Computed properties of Zr4VIrGa2 (I4/mmm)

Zr4VIrGa2 was modelled from Ti5IrGa2 (I4/mmm) by replacing Ti by Zr, then replacing 20% of the Zr by V in an ordered pattern.

Method
r2SCAN: meta-GGA DFT (our DFT code), gave the structure
HSE06: hybrid DFT (our DFT code), at the r2SCAN geometry
PBEsol: plane-wave DFT (our DFT code), relaxed for itself

Computing times, on virtual CPUs of a shared Intel Xeon server
Method | k-points | One run
r2SCAN (our DFT code) | 8×8×8 | 97 s on 1 CPU
r2SCAN (VASP) | 8×8×8 | not given
PBEsol (our DFT code) | 8×8×8 | 55 s on 1 CPU
r2SCAN+rVV10 (our DFT code) | 8×8×8 | 53 s on 1 CPU
HSE06 (our DFT code) | 7×7×7 | 50 s on 8 CPUs
HSEsol (our DFT code) | 7×7×7 | 54 s on 8 CPUs
PBEsol+DMFT (w2dynamics) | 8×8×8 | not given
One run is the wall time to compute the 8-atom cell from scratch, at fixed geometry with those k-points, plus any analysis of its bands, orbitals and charges, which differs between methods. DMFT's k-points and times are for primitive cells, which can have fewer atoms, and one run covers its bands and all the iterations of its loop.

HSE06 tends to make a metal's bands too wide and its moments too large, so a GGA is often nearer to measurement. The density of states is a broadened average over interpolated bands, and can be 20% or more from the value at the Fermi level itself.

Structure
The crystal is tetragonal (I4/mmm). Its primitive cell in JSON:
{"lattice_angstrom": [[0.0, -4.7259, 0.0], [-4.7259, 0.0, 0.0], [2.363, -2.363, -6.55]], "species": ["V", "Zr", "Zr", "Zr", "Zr", "Ga", "Ga", "Ir"], "fractional": [[0.0, 0.0, 0.0], [0.6207, 0.8793, 0.7586], [0.3793, 0.1207, 0.2414], [0.1207, 0.3793, 0.7586], [0.8793, 0.6207, 0.2414], [0.2423, 0.7577, 0.5154], [0.7577, 0.2423, 0.4846], [0.5, 0.5, 0.0]]}

Properties
Method | Formation energy (eV/atom) | Volume per atom (Å³) | Density of states within 0.4 eV of E_F (states/eV per atom)
r2SCAN | −0.503 | 18.29 | 0.76
HSE06 | n/a | n/a | 0.47
PBEsol | −0.471 | 17.78 | 0.84

It has no band gap in r2SCAN, and the states at the Fermi level are mainly Zr d and V d. It has none in HSE06 or HSEsol either. Dynamical mean-field theory (PBEsol+DMFT in w2dynamics; U = 4.9 eV and J = 0.64 eV on V d) describes the paramagnet at 600 K. Such results depend on U and J. The paramagnet is a Fermi liquid. It has a mass enhancement of 1.2 and no large unscreened d moment.

Stability
At 0 K, the machine-learned potential SevenNet-0 finds no imaginary vibration in a supercell of 64 atoms.